Magnetic moments of Ca3Os2MnO9 (Cmcm)

The starting structure is that of Ba3Ru2CuO9 (Cmcm), with Cu replaced by Mn, Ru replaced by Os, and Ba replaced by Ca.

Method
VASP relaxed the atoms and the lattice in PBE+U, with PBE PAW potentials (O, Ca_pv, Mn_pv, Os), a 520 eV cutoff, Gaussian smearing of 0.05 eV, U = 3.9 eV on Mn d and 5×5×2 k-points along the computed cell's own vectors. r2SCAN was run once at that geometry, with no U, from the same starting spins. The spins are collinear and spin–orbit coupling is left out, so no moment has an orbital part. An atom's moment is the part within a sphere round it, so the atoms' moments needn't add up to the cell's. In a test, such moments on V to Ni lay typically 0.2 to 0.4 μB from measured ordered moments. In a test, a search of spin orders like the one below ended with antiparallel spins for three in four known antiferromagnets, and with parallel ones for seven in eight ferromagnets.

Computing times, on virtual CPUs of a shared Intel Xeon server
Method | k-points | Work | Runs | Total CPU time
PBE+U (VASP) | 5×5×2 | 1 cell of 30 atoms, relaxed | 13 | 13 h
r2SCAN (VASP) | 5×5×2 | 1 cell of 30 atoms, fixed geometry | 1 | 2.9 h
A total includes any relaxation, mostly from another method's geometry, and further runs for band edges, spin states, other properties or references, whose cells and meshes can differ.

A machine-learned potential finds that the relaxed structure, once disturbed, distorts and gains about 74 meV per atom or more. The PBE+U formation energy is against the pure elements, each relaxed by the same method but with no U on Mn. It includes the fitted corrections of Wang et al. (2021) that the Materials Project uses: −0.687 eV for each O and −1.668 eV for each Mn. In a test on known compounds, such values lay typically 0.05 eV per atom from measured enthalpies, and over 0.18 in one case of ten. It doesn't show whether the crystal is stable against other compounds.

Results
Net spin moment of the 30-atom cell: PBE+U gives 0.00 μB, r2SCAN gives 0.02 μB
Formation energy: PBE+U gives −2.269 eV/atom
Volume: PBE+U gives 12.62 Å³ per atom

In PBE+U the state given has antiparallel spins that cancel, and a gap at the computed k-points. Its spins started with sizes of 5 μB on Mn and 1 μB on Os. The crystal was first relaxed from a start with parallel spins, and two other patterns of signs were then tried at that geometry. The lower lay 16 meV per atom of Mn or Os below the first state, so it was relaxed in its turn and is the one given. The first had parallel spins, with a net moment of 14.00 μB for this cell. An order that wasn't tried may lie lower. The relaxation kept the symmetry of the atoms and their starting spins. Any distortions of under 0.02 Å were then averaged out.

Structure
The crystal is orthorhombic (Cmcm). Its 30-atom cell in JSON:
{"lattice_angstrom": [[2.8554, -4.843, 0.0], [2.8554, 4.843, 0.0], [0.0, 0.0, 13.691]], "species": ["O", "O", "O", "O", "O", "O", "O", "O", "O", "O", "O", "O", "O", "O", "O", "O", "O", "O", "Ca", "Ca", "Ca", "Ca", "Ca", "Ca", "Mn", "Mn", "Os", "Os", "Os", "Os"], "fractional": [[0.7928, 0.7183, 0.8952], [0.7183, 0.7928, 0.1048], [0.2072, 0.2817, 0.3952], [0.2817, 0.2072, 0.6048], [0.2072, 0.2817, 0.1048], [0.2817, 0.2072, 0.8952], [0.7928, 0.7183, 0.6048], [0.7183, 0.7928, 0.3952], [0.2231, 0.7769, 0.0552], [0.7769, 0.2231, 0.9448], [0.7769, 0.2231, 0.5552], [0.2231, 0.7769, 0.4448], [0.521, 0.479, 0.25], [0.479, 0.521, 0.75], [0.4827, 0.9859, 0.25], [0.9859, 0.4827, 0.75], [0.5173, 0.0141, 0.75], [0.0141, 0.5173, 0.25], [0.6784, 0.3216, 0.1119], [0.3216, 0.6784, 0.8881], [0.3216, 0.6784, 0.6119], [0.6784, 0.3216, 0.3881], [0.9694, 0.0306, 0.75], [0.0306, 0.9694, 0.25], [0.0, 0.0, 0.0], [0.0, 0.0, 0.5], [0.6419, 0.3581, 0.8413], [0.3581, 0.6419, 0.1587], [0.3581, 0.6419, 0.3413], [0.6419, 0.3581, 0.6587]]}

Spin moments in μB, in the same order of atoms:
PBE+U: −0.13 −0.13 0.13 0.13 −0.13 −0.13 0.13 0.13 −0.15 −0.15 0.15 0.15 0.00 0.00 0.00 0.00 0.00 0.00 −0.01 −0.01 0.01 0.01 0.00 0.00 4.41 −4.41 −1.33 −1.33 1.33 1.33
r2SCAN: 0.12 0.12 −0.12 −0.12 0.12 0.12 −0.12 −0.12 0.16 0.16 −0.16 −0.16 0.00 0.00 0.00 0.00 0.00 0.00 0.01 0.01 −0.01 −0.01 0.00 0.00 −4.21 4.21 1.47 1.47 −1.47 −1.47